Relaxed structures: MoNBr

In MoNBr at 6 GPa, every Mo atom was replaced by Ti, Cr or Zr. Each began in the structure of MoNBr, and the atoms and the lattice relaxed at 6 GPa within its symmetry.

CrNBr (Cmmm), at 6 GPa, spin-polarized, relaxed in PBE:
{"group": "Cmmm", "cell": {"a": 6.235, "b": 9.112, "c": 3.045}, "sites": [["Br", "4j", 0, 0.2136, 0.5], ["Cr", "2a", 0, 0, 0], ["Cr", "2c", 0, 0.5, 0.5], ["N", "4g", 0.201, 0.5, 0]]}

ZrNBr (Cmmm), at 6 GPa, relaxed in PBE:
{"group": "Cmmm", "cell": {"a": 6.762, "b": 9.844, "c": 3.337}, "sites": [["Br", "4j", 0, 0.2173, 0.5], ["N", "4g", 0.1983, 0.5, 0], ["Zr", "2a", 0, 0, 0], ["Zr", "2c", 0, 0.5, 0.5]]}
